Trigonal Ge2ZrTiCl12 from first principles

This crystal was derived from HfZrCl6 (P-31m; itself made from ZrCl3 by substitution) by replacing 50% of the Zr by Ti in an ordered pattern, then replacing Hf by Ge.

Method
Structure relaxed by rVV10 in a DFT program. Also run on that structure: the hybrid HSE03 and r2SCAN.

Computing times, on virtual CPUs of a shared Intel Xeon (Granite Rapids) server
Method | k-points | One run
rVV10 | 5×5×2 | 87 s on 1 CPU
r2SCAN | 5×5×2 | 60 s on 1 CPU
HSE03 | 3×3×1 | 3.7 min on 1 CPU
One run is the wall time to compute the 16-atom cell from scratch, at fixed geometry with those k-points, plus any analysis of its bands, orbitals and charges, which differs between methods.

A machine-learned potential finds that this structure, once disturbed, distorts and gains at least 12 meV per atom. The geometry comes from the rVV10 functional, which tends to make lattice constants too large, by up to about 3%.

Properties
Property | rVV10 | HSE03 | r2SCAN
Band gap (eV) | 1.36 | 2.08 | 1.50
Formation energy (eV/atom) | −1.514 | n/a | n/a
Volume per atom (Å³) | 27.61 | n/a | n/a
Harmonic-mean electron mass (m_e) | 4.762 | n/a | 5.269
Harmonic-mean hole mass (m_e) | 0.84 | n/a | 0.82

In rVV10 the gap is indirect; the valence edge is mainly Cl p and Ge s; the conduction edge is mainly Ti d.

Stability
At 0 K, rVV10 finds it unstable, with imaginary vibration at the zone centre (down to 75i cm⁻¹).

Structure
The crystal is trigonal (P-31m). Its primitive cell in extended XYZ format, in Å:
16
Lattice="6.1651 0 0 -3.0825 5.3391 0 0 0 13.4214" pbc="T T T"
Cl 4.257 0 4.777
Cl 4.189 0 11.602
Cl 2.128 3.687 1.934
Cl 2.094 3.628 8.53
Cl 1.908 0 1.934
Cl 1.976 0 8.53
Cl 0.954 1.653 4.777
Cl 0.988 1.711 11.602
Cl -2.128 3.687 4.777
Cl -2.094 3.628 11.602
Cl -0.954 1.653 1.934
Cl -0.988 1.711 8.53
Ti 0 0 3.355
Zr 0 0 10.066
Ge 0 0 0.054
Ge 0 0 6.656